Crystal record: Ta4WNbC6 (P3m1)

Ta4WNbC6 was modelled from Ta4WTiC6 (P3m1; itself made from TaC by substitution) by replacing Ti by Zr, then replacing Zr by Nb.

Method
We optimised the atoms and lattice with plane-wave PBE in GPAW, keeping the symmetry. For comparison we relaxed it with the machine-learned potential PET-OMAD-S.

Computing times, on virtual CPUs of a shared server
Method | k-points | One run
PBE (GPAW) | 12×12×2 | 84 s on 6 CPUs
PET-OMAD-S | n/a | under 1 s on 1 CPU
One run is the wall time to compute the 12-atom cell from scratch, at fixed geometry with those k-points, plus any analysis of its bands, orbitals and charges, which differs between methods.

The density of states is a broadened average over interpolated bands, and can be 20% or more from the value at the Fermi level itself. The formation energy's elemental references include diamond-cubic C.

Structure
The crystal is trigonal, P3m1 (No. 156), with a = 3.155 Å, c = 15.444 Å. Its sites are C 1b (1/3, 2/3, 0.9197), 1a (0, 0, 0.7532), 1c (2/3, 1/3, 0.5831), 1b (1/3, 2/3, 0.4162), 1a (0, 0, 0.2477), 1c (2/3, 1/3, 0.0804); Nb 1b (1/3, 2/3, 0.6677); Ta 1c (2/3, 1/3, 0.8350), 1a (0, 0, 0.5004), 1c (2/3, 1/3, 0.3321), 1b (1/3, 2/3, 0.1646); W 1a (0, 0, 0.0001).

Properties
Property | PBE | PET-OMAD-S
Formation energy (eV/atom) | −0.512 | −0.533
Volume per atom (Å³) | 11.10 | 10.84
Bulk modulus (GPa) | n/a | 309
Density of states within 0.4 eV of E_F (states/eV per atom) | 0.36 | n/a

It has no band gap in PBE.

Stability
At 0 K, PET-OMAD-S finds it unstable, with imaginary vibration in a supercell of 48 atoms (down to 125i cm⁻¹).